Relaxed structures: HfTiGe2

Biaxial strain was applied to HfTiGe2 in the (100) plane. Positive strain is tensile. Indices refer to the conventional cell of the ordered crystal (Cmmm). The atoms and the rest of the lattice relaxed, so that the only stress is the imposed one.

HfTiGe2 (Cmmm), +0.75% biaxial strain in the (100) plane, relaxed in PBEsol (VASP):
{"group": "Cmmm", "cell": {"a": 3.774, "b": 4.799, "c": 7.53}, "sites": [["Ge", "4l", 0, 0.5, 0.2618], ["Hf", "2a", 0, 0, 0], ["Ti", "2d", 0, 0, 0.5]]}

HfTiGe2 (Cmmm), +1.5% biaxial strain in the (100) plane, relaxed in PBEsol (VASP):
{"group": "Cmmm", "cell": {"a": 3.749, "b": 4.834, "c": 7.586}, "sites": [["Ge", "4l", 0, 0.5, 0.2616], ["Hf", "2a", 0, 0, 0], ["Ti", "2d", 0, 0, 0.5]]}

HfTiGe2 (Cmmm), +2.25% biaxial strain in the (100) plane, relaxed in PBEsol (VASP):
{"group": "Cmmm", "cell": {"a": 3.725, "b": 4.87, "c": 7.642}, "sites": [["Ge", "4l", 0, 0.5, 0.2616], ["Hf", "2a", 0, 0, 0], ["Ti", "2d", 0, 0, 0.5]]}

HfTiGe2 (Cmmm), +2.25% biaxial strain in the (100) plane, other dimensions held, relaxed in PBEsol (VASP):
{"group": "Cmmm", "cell": {"a": 3.799, "b": 4.87, "c": 7.642}, "sites": [["Ge", "4l", 0, 0.5, 0.2614], ["Hf", "2a", 0, 0, 0], ["Ti", "2d", 0, 0, 0.5]]}
